Relaxed structures: LaCuO3

In LaCuO3, every Cu atom was replaced by Ag or Au. Each began in the structure of LaCuO3, and the atoms and the lattice relaxed within its symmetry.

LaCuO3 (Pm-3m), unstable to distortion according to a learned potential, relaxed in r2SCAN+rVV10 (VASP):
{"group": "Pm-3m", "cell": {"a": 3.832}, "sites": [["Cu", "1b", 0.5, 0.5, 0.5], ["La", "1a", 0, 0, 0], ["O", "3c", 0, 0.5, 0.5]]}

LaCuO3 (Pm-3m), unstable to distortion according to a learned potential, relaxed in MS-PBEl (VASP):
{"group": "Pm-3m", "cell": {"a": 3.863}, "sites": [["Cu", "1b", 0.5, 0.5, 0.5], ["La", "1a", 0, 0, 0], ["O", "3c", 0, 0.5, 0.5]]}

LaCuO3 (Pm-3m), unstable to distortion according to a learned potential, relaxed in vdW-DF-cx (SIESTA):
{"group": "Pm-3m", "cell": {"a": 3.843}, "sites": [["Cu", "1b", 0.5, 0.5, 0.5], ["La", "1a", 0, 0, 0], ["O", "3c", 0, 0.5, 0.5]]}

LaAgO3 (Pm-3m), unstable to distortion according to a learned potential, relaxed in r2SCAN (VASP):
{"group": "Pm-3m", "cell": {"a": 4.06}, "sites": [["Ag", "1b", 0.5, 0.5, 0.5], ["La", "1a", 0, 0, 0], ["O", "3c", 0, 0.5, 0.5]]}

LaAgO3 (Pm-3m), unstable to distortion according to a learned potential, relaxed in WC (GPAW):
{"group": "Pm-3m", "cell": {"a": 4.039}, "sites": [["Ag", "1b", 0.5, 0.5, 0.5], ["La", "1a", 0, 0, 0], ["O", "3c", 0, 0.5, 0.5]]}

LaAgO3 (Pm-3m), unstable to distortion according to a learned potential, relaxed in r2SCAN+rVV10 (VASP):
{"group": "Pm-3m", "cell": {"a": 4.049}, "sites": [["Ag", "1b", 0.5, 0.5, 0.5], ["La", "1a", 0, 0, 0], ["O", "3c", 0, 0.5, 0.5]]}

LaAgO3 (Pm-3m), unstable to distortion according to a learned potential, relaxed in MS-PBEl (VASP):
{"group": "Pm-3m", "cell": {"a": 4.081}, "sites": [["Ag", "1b", 0.5, 0.5, 0.5], ["La", "1a", 0, 0, 0], ["O", "3c", 0, 0.5, 0.5]]}

LaAgO3 (Pm-3m), unstable to distortion according to a learned potential, relaxed in vdW-DF-cx (SIESTA):
{"group": "Pm-3m", "cell": {"a": 4.068}, "sites": [["Ag", "1b", 0.5, 0.5, 0.5], ["La", "1a", 0, 0, 0], ["O", "3c", 0, 0.5, 0.5]]}

LaAuO3 (Pm-3m), unstable to distortion according to a learned potential, relaxed in PBEsol (VASP):
{"group": "Pm-3m", "cell": {"a": 4.103}, "sites": [["Au", "1b", 0.5, 0.5, 0.5], ["La", "1a", 0, 0, 0], ["O", "3c", 0, 0.5, 0.5]]}

LaAuO3 (Pm-3m), unstable to distortion according to a learned potential, relaxed in WC (GPAW):
{"group": "Pm-3m", "cell": {"a": 4.132}, "sites": [["Au", "1b", 0.5, 0.5, 0.5], ["La", "1a", 0, 0, 0], ["O", "3c", 0, 0.5, 0.5]]}

LaAuO3 (Pm-3m), unstable to distortion according to a learned potential, relaxed in r2SCAN+rVV10 (VASP):
{"group": "Pm-3m", "cell": {"a": 4.118}, "sites": [["Au", "1b", 0.5, 0.5, 0.5], ["La", "1a", 0, 0, 0], ["O", "3c", 0, 0.5, 0.5]]}

LaAuO3 (Pm-3m), unstable to distortion according to a learned potential, relaxed in MS-PBEl (VASP):
{"group": "Pm-3m", "cell": {"a": 4.145}, "sites": [["Au", "1b", 0.5, 0.5, 0.5], ["La", "1a", 0, 0, 0], ["O", "3c", 0, 0.5, 0.5]]}

LaAuO3 (Pm-3m), unstable to distortion according to a learned potential, relaxed in vdW-DF-cx (SIESTA):
{"group": "Pm-3m", "cell": {"a": 4.136}, "sites": [["Au", "1b", 0.5, 0.5, 0.5], ["La", "1a", 0, 0, 0], ["O", "3c", 0, 0.5, 0.5]]}

LaAgO3 (Pm-3m), held on the lattice of LaCuO3, relaxed in r2SCAN (VASP):
{"group": "Pm-3m", "cell": {"a": 3.843}, "sites": [["Ag", "1b", 0.5, 0.5, 0.5], ["La", "1a", 0, 0, 0], ["O", "3c", 0, 0.5, 0.5]]}

LaAgO3 (Pm-3m), held on the lattice of LaCuO3, relaxed in PBEsol (VASP):
{"group": "Pm-3m", "cell": {"a": 3.821}, "sites": [["Ag", "1b", 0.5, 0.5, 0.5], ["La", "1a", 0, 0, 0], ["O", "3c", 0, 0.5, 0.5]]}

LaAgO3 (Pm-3m), held on the lattice of LaCuO3, relaxed in WC (GPAW):
{"group": "Pm-3m", "cell": {"a": 3.833}, "sites": [["Ag", "1b", 0.5, 0.5, 0.5], ["La", "1a", 0, 0, 0], ["O", "3c", 0, 0.5, 0.5]]}

LaAgO3 (Pm-3m), held on the lattice of LaCuO3, relaxed in r2SCAN+rVV10 (VASP):
{"group": "Pm-3m", "cell": {"a": 3.832}, "sites": [["Ag", "1b", 0.5, 0.5, 0.5], ["La", "1a", 0, 0, 0], ["O", "3c", 0, 0.5, 0.5]]}

LaAgO3 (Pm-3m), held on the lattice of LaCuO3, relaxed in MS-PBEl (VASP):
{"group": "Pm-3m", "cell": {"a": 3.863}, "sites": [["Ag", "1b", 0.5, 0.5, 0.5], ["La", "1a", 0, 0, 0], ["O", "3c", 0, 0.5, 0.5]]}

LaAgO3 (Pm-3m), held on the lattice of LaCuO3, relaxed in vdW-DF-cx (SIESTA):
{"group": "Pm-3m", "cell": {"a": 3.843}, "sites": [["Ag", "1b", 0.5, 0.5, 0.5], ["La", "1a", 0, 0, 0], ["O", "3c", 0, 0.5, 0.5]]}
